Relaxed structures: ScNb2VB4

Films of ScNb2VB4 with (010) faces were cut to different thicknesses. Each has the bulk's composition, and bare surfaces. Indices refer to the conventional cell of the ordered crystal (Amm2). The in-plane lattice was held at the bulk's, and all atoms relaxed.

ScNb2VB4 (Amm2), relaxed in r2SCAN:
{"group": "Amm2", "cell": {"a": 6.206, "b": 3.301, "c": 8.707}, "sites": [["B", "2a", 0, 0, 0.5567], ["B", "2b", 0.5, 0, 0.5577], ["B", "4c", 0.2413, 0, 0.4444], ["Nb", "4c", 0.2438, 0, 0.1466], ["Sc", "2b", 0.5, 0, 0.8524], ["V", "2a", 0, 0, 0.8605]]}

The (010) surface of ScNb2VB4 (Amm2), 5.0 Å film, relaxed in PBE:
24
Lattice="8.7199 0 0 0 6.2177 0 0 0 16.3075" pbc="T T F"
Sc 3.111 3.109 6.285
Nb 5.625 1.513 6.596
B 8.317 1.531 6.645
B 0.31 3.109 6.621
Nb 5.625 4.704 6.596
B 8.317 4.687 6.645
B 0.418 0 6.692
V 3.263 0 6.737
B 4.918 0 8.154
V 7.452 0 8.154
Nb 1.333 1.535 8.154
B 3.87 1.565 8.154
B 4.809 3.109 8.154
Sc 7.328 3.109 8.154
Nb 1.333 4.683 8.154
B 3.87 4.653 8.154
B 0.418 0 9.615
V 3.263 0 9.57
Nb 5.625 1.513 9.712
B 8.317 1.531 9.663
B 0.31 3.109 9.686
Nb 5.625 4.704 9.712
B 8.317 4.687 9.663
Sc 3.111 3.109 10.022

The (010) surface of ScNb2VB4 (Amm2), 5.0 Å film, relaxed in r2SCAN:
24
Lattice="8.7066 0 0 0 6.2058 0 0 0 16.3075" pbc="T T F"
Sc 3.108 3.103 6.271
Nb 5.603 1.522 6.594
B 0.298 3.103 6.618
Nb 5.603 4.684 6.594
B 0.412 0 6.703
V 3.294 0 6.726
B 8.304 1.527 6.651
B 8.304 4.679 6.651
B 4.929 0 8.154
V 7.436 0 8.154
Nb 1.334 1.526 8.154
B 3.86 1.556 8.154
B 4.803 3.103 8.154
Sc 7.312 3.103 8.154
B 3.86 4.65 8.154
Nb 1.334 4.679 8.154
B 0.412 0 9.605
V 3.294 0 9.582
Nb 5.603 1.522 9.714
B 8.304 1.527 9.656
B 0.298 3.103 9.69
Nb 5.603 4.684 9.714
B 8.304 4.679 9.656
Sc 3.108 3.103 10.037

The (010) surface of ScNb2VB4 (Amm2), 6.6 Å film, relaxed in PBE:
32
Lattice="8.7199 0 0 0 6.2177 0 0 0 17.9612" pbc="T T F"
Sc 3.155 3.109 6.302
B 0.369 0 6.63
Nb 5.628 1.474 6.631
B 8.265 1.526 6.632
B 0.295 3.109 6.613
Nb 5.628 4.743 6.631
B 8.265 4.692 6.632
V 3.336 0 6.737
V 7.454 0 8.145
Nb 1.312 1.535 8.062
B 4.838 3.109 8.142
Nb 1.312 4.683 8.062
B 3.899 1.542 8.168
Sc 7.376 3.109 8.163
B 3.899 4.676 8.168
B 4.89 0 8.278
B 0.53 0 9.683
V 3.094 0 9.816
B 8.259 1.542 9.793
B 0.478 3.109 9.819
Sc 3.016 3.109 9.798
B 8.259 4.676 9.793
Nb 5.672 1.535 9.899
Nb 5.672 4.683 9.899
V 7.696 0 11.224
B 4.728 0 11.331
Nb 1.268 1.474 11.33
B 3.906 1.526 11.329
B 4.655 3.109 11.348
Nb 1.268 4.743 11.33
B 3.906 4.692 11.329
Sc 7.515 3.109 11.659

The (010) surface of ScNb2VB4 (Amm2), 6.6 Å film, relaxed in r2SCAN:
32
Lattice="8.7066 0 0 0 6.2058 0 0 0 17.9612" pbc="T T F"
Sc 3.148 3.103 6.296
B 0.367 0 6.637
Nb 5.618 1.471 6.635
B 8.25 1.522 6.641
B 0.289 3.103 6.616
Nb 5.618 4.734 6.635
B 8.25 4.684 6.641
V 3.351 0 6.735
V 7.442 0 8.146
Nb 1.309 1.53 8.063
B 4.835 3.103 8.142
Nb 1.309 4.675 8.063
B 3.892 1.537 8.167
Sc 7.361 3.103 8.169
B 3.892 4.668 8.167
B 4.883 0 8.282
B 0.53 0 9.679
V 3.089 0 9.815
B 8.246 1.537 9.794
B 0.481 3.103 9.82
Sc 3.008 3.103 9.792
B 8.246 4.668 9.794
Nb 5.662 1.53 9.898
Nb 5.662 4.675 9.898
V 7.704 0 11.226
B 4.72 0 11.324
Nb 1.265 1.471 11.327
B 3.897 1.522 11.321
B 4.642 3.103 11.345
Nb 1.265 4.734 11.327
B 3.897 4.684 11.321
Sc 7.501 3.103 11.666

The (010) surface of ScNb2VB4 (Amm2), 8.3 Å film, relaxed in PBE:
40
Lattice="8.7199 0 0 0 6.2177 0 0 0 19.6149" pbc="T T F"
Sc 3.128 3.109 6.286
Nb 5.643 1.429 6.596
Nb 5.643 4.789 6.596
B 0.381 0 6.685
V 3.268 0 6.732
B 8.279 1.528 6.672
B 0.318 3.109 6.66
B 8.279 4.689 6.672
Nb 1.318 1.524 8.114
B 3.871 1.543 8.128
B 4.842 3.109 8.083
Nb 1.318 4.694 8.114
B 3.871 4.674 8.128
B 4.867 0 8.228
V 7.463 0 8.205
Sc 7.378 3.109 8.18
B 0.497 0 9.807
V 3.208 0 9.807
Nb 5.62 1.542 9.807
B 8.277 1.514 9.807
B 0.486 3.109 9.807
Sc 3.084 3.109 9.807
Nb 5.62 4.676 9.807
B 8.277 4.704 9.807
B 4.867 0 11.387
V 7.463 0 11.41
Sc 7.378 3.109 11.435
Nb 1.318 1.524 11.5
B 3.871 1.543 11.487
B 4.842 3.109 11.532
Nb 1.318 4.694 11.5
B 3.871 4.674 11.487
B 0.381 0 12.93
V 3.268 0 12.883
B 8.279 1.528 12.943
B 8.279 4.689 12.943
Nb 5.643 1.429 13.019
B 0.318 3.109 12.955
Nb 5.643 4.789 13.019
Sc 3.128 3.109 13.329

The (010) surface of ScNb2VB4 (Amm2), 8.3 Å film, relaxed in r2SCAN:
40
Lattice="8.7066 0 0 0 6.2058 0 0 0 19.6149" pbc="T T F"
Sc 3.126 3.103 6.28
Nb 5.632 1.418 6.603
Nb 5.632 4.788 6.603
B 0.376 0 6.694
V 3.284 0 6.731
B 8.263 1.524 6.678
B 0.313 3.103 6.664
B 8.263 4.681 6.678
Nb 1.317 1.518 8.115
B 3.863 1.54 8.129
B 4.841 3.103 8.082
Nb 1.317 4.688 8.115
B 3.863 4.666 8.129
B 4.86 0 8.237
V 7.447 0 8.211
Sc 7.365 3.103 8.187
B 0.496 0 9.807
V 3.201 0 9.807
Nb 5.611 1.539 9.807
B 8.265 1.51 9.807
B 0.49 3.103 9.807
Sc 3.078 3.103 9.807
Nb 5.611 4.667 9.807
B 8.265 4.696 9.807
B 4.86 0 11.378
V 7.447 0 11.404
Sc 7.365 3.103 11.428
Nb 1.317 1.518 11.5
B 3.863 1.54 11.486
B 4.841 3.103 11.533
Nb 1.317 4.688 11.5
B 3.863 4.666 11.486
B 0.376 0 12.921
V 3.284 0 12.884
B 8.263 1.524 12.937
B 8.263 4.681 12.937
Nb 5.632 1.418 13.012
B 0.313 3.103 12.951
Nb 5.632 4.788 13.012
Sc 3.126 3.103 13.335
